Relaxed structures: CsYV2O6

In CsYV2O6, every V atom was replaced by Zr or Hf. Each began in the structure of CsYV2O6, and the atoms and the lattice relaxed within its symmetry.

CsYZr2O6 (P4/mmm), held on the lattice of CsYV2O6, relaxed in PBE (VASP):
{"group": "P4/mmm", "cell": {"a": 3.959, "c": 7.622}, "sites": [["Cs", "1c", 0.5, 0.5, 0], ["O", "1a", 0, 0, 0], ["O", "1b", 0, 0, 0.5], ["O", "4i", 0, 0.5, 0.2997], ["Y", "1d", 0.5, 0.5, 0.5], ["Zr", "2g", 0, 0, 0.2519]]}
